Relaxed structures: BaSrF2I2

In BaSrF2I2, one F atom in 8 (next to 1 Ba, 2 F and 2 Sr) was replaced by O or S. All runs used one cell of 24 atoms, in which the atoms and the lattice relaxed.

O substituting for F (next to 1 Ba, 2 F and 2 Sr) in BaSrF2I2 (P21/m), 1 in 8, spin-polarized, relaxed in PBEsol (VASP):
24
Lattice="-7.519 4.6223 -0.3821 7.519 4.6223 0.3821 -0.5496 -4.6223 -11.7733" pbc="T T T"
I -2.442 1.156 -11.043
I 5.44 1.156 -10.441
O -7.279 1.156 -9.793
Sr -0.2 -1.06 -9.574
Sr -0.2 3.371 -9.574
F 0.634 1.156 -9.305
Ba -4.964 1.156 -8.567
F 1.792 -1.106 -8.319
F 1.792 3.417 -8.319
Ba 2.832 1.156 -7.989
I -2.419 -1.026 -7.117
I -2.419 3.337 -7.117
I 1.804 1.156 -4.681
I 1.801 5.778 -4.724
Ba -3.307 3.459 -3.745
Ba 4.212 3.475 -3.362
F -2.386 5.778 -3.368
F -2.422 1.156 -3.231
F -1.012 3.458 -2.555
Sr -0.306 1.156 -2.178
F 6.507 3.475 -2.173
Sr -0.326 5.778 -2.205
I -5.622 3.436 -1.142
I 1.897 3.498 -0.76

S substituting for F (next to 1 Ba, 2 F and 2 Sr) in BaSrF2I2 (P21/m), 1 in 8, spin-polarized, relaxed in PBEsol (VASP):
24
Lattice="-8.0634 4.5941 -0.1986 8.0634 4.5941 0.1986 -0.3868 -4.5941 -11.0519" pbc="T T T"
I -2.038 1.149 -10.379
I 6.205 1.149 -9.961
Sr 0.074 -0.992 -8.729
Sr 0.074 3.289 -8.729
F 2.457 -1.108 -8.51
F 2.457 3.405 -8.51
Ba -4.735 1.149 -8.175
F 0.802 1.149 -8.115
Ba 3.389 1.149 -7.808
S 0.336 5.743 -7.255
I -2.543 -1.001 -6.539
I -2.543 3.298 -6.539
I 2.009 5.743 -4.678
I 2.047 1.149 -4.57
Ba -3.685 3.443 -3.295
Ba 4.378 3.448 -3.096
F -2.755 5.743 -2.889
F -1.14 3.436 -2.765
F -2.792 1.149 -2.745
F 6.924 3.455 -2.567
Sr -0.434 5.743 -2.405
Sr -0.445 1.149 -2.312
I -6.34 3.425 -1.025
I 1.723 3.467 -0.826
